Computed properties of Au3Cd2 (C2/m)

The starting structure is that of Au (Fm-3m), with 2/5 of the Au replaced by Cd in one ordered arrangement.

Method
Quantum ESPRESSO relaxed the cell in PBEsol, with GBRV 1.5 ultrasoft PBEsol pseudopotentials, cutoffs of 45 Ry for the orbitals and 360 Ry for the density, and Gaussian smearing of 0.1 eV. A copy was also relaxed with the machine-learned potential SevenNet-0.

Computing times, on virtual CPUs of a shared server
Method | k-points | One run
PBEsol (Quantum ESPRESSO) | 10×10×10 | 4.2 min on 8 CPUs
SevenNet-0 | n/a | under 1 s on 1 CPU
One run is the wall time to compute the 5-atom cell from scratch, at fixed geometry with those k-points, plus any analysis of its bands, orbitals and charges, which differs between methods.

The density of states is a broadened average over interpolated bands, and can be 20% or more from the value at the Fermi level itself.

Structure
data_Au3Cd2
_symmetry_space_group_name_H-M 'C2/m'
_symmetry_Int_Tables_number 12
_cell_length_a 9.127
_cell_length_b 4.149
_cell_length_c 6.478
_cell_angle_alpha 90
_cell_angle_beta 133.16
_cell_angle_gamma 90
loop_
_atom_site_label
_atom_site_fract_x
_atom_site_fract_y
_atom_site_fract_z
Cd1 0.0928 0 0.2956
Au1 0.7014 0 0.1059
Au2 0 0.5 0.5

Properties
Method | Formation energy (eV/atom) | Volume per atom (Å³) | Bulk modulus (GPa) | Density of states at E_F (states/eV per atom)
PBEsol | −0.156 | 17.90 | n/a | 0.27
SevenNet-0 | −0.166 | 19.23 | 90 | n/a

It has no band gap in PBEsol.

Stability
At 0 K, SevenNet-0 finds no imaginary vibration in a supercell of 80 atoms.